Hexagonal Sc3SnC2 from first principles

Sc3SnC2 was derived from Sc3SnN2 (P63/mmc) by replacing N by C.

How was it computed?
Structure relaxed by r2SCAN in our DFT code. Relaxed separately: the hybrid HSE06 (our DFT code) and PBEsol (our DFT code).

Computing times, on virtual CPUs of a shared AMD EPYC server
Method | k-points | One run
r2SCAN (our DFT code) | 11×11×2 | 53 s on 1 CPU
PBEsol (our DFT code) | 11×11×2 | 43 s on 1 CPU
r2SCAN+D3(BJ) (our DFT code) | 11×11×2 | 42 s on 1 CPU
rMS-RPBEl (VASP) | 11×11×2 | not given
HSE06 (our DFT code) | 10×10×2 | 69 s on 6 CPUs
One run is the wall time to compute the 12-atom cell from scratch, at fixed geometry with those k-points, plus any analysis of its bands, orbitals and charges, which differs between methods.

r2SCAN: This metal's shear constants change too much with the k-mesh or smearing to give. The formation energy's elemental references include diamond-cubic C. HSE06 tends to make a metal's bands too wide and its moments too large, so a GGA is often nearer to measurement. The density of states is a broadened average over interpolated bands, and can be 20% or more from the value at the Fermi level itself.

Where are the atoms?
The crystal is hexagonal (P63/mmc). Its primitive cell in extended XYZ format, in Å:
12
Lattice="3.3302 0 0 -1.6651 2.8841 0 0 0 20.79" pbc="T T T"
C 0 1.923 11.828
C 1.665 0.961 8.962
C 1.665 0.961 1.433
C 0 1.923 19.357
Sc 0 0 0
Sc 0 0 10.395
Sc 0 1.923 2.556
Sc 1.665 0.961 18.234
Sc 1.665 0.961 12.951
Sc 0 1.923 7.839
Sn 0 0 5.198
Sn 0 0 15.593

What does the calculation predict?
Property | Method and value
Formation energy (eV/atom) | r2SCAN gives −0.708, HSE06 gives −0.649, PBEsol gives −0.604
Volume per atom (Å³) | r2SCAN gives 16.64, HSE06 gives 16.73, PBEsol gives 16.17
Bulk modulus (GPa) | r2SCAN gives 100, PBEsol gives 101
Density of states within 0.4 eV of E_F (states/eV per atom) | r2SCAN gives 0.57, HSE06 gives 0.47, PBEsol gives 0.57
Shear modulus (GPa) | PBEsol gives 43
Debye temperature from elasticity (K) | PBEsol gives 394

It has no band gap in r2SCAN, and the states at the Fermi level are mainly C p and Sc d. It has none in HSE06 either.

What is known of its stability?
At 0 K, PBEsol finds no imaginary vibration at the zone centre, though HSE06 finds it unstable against strain.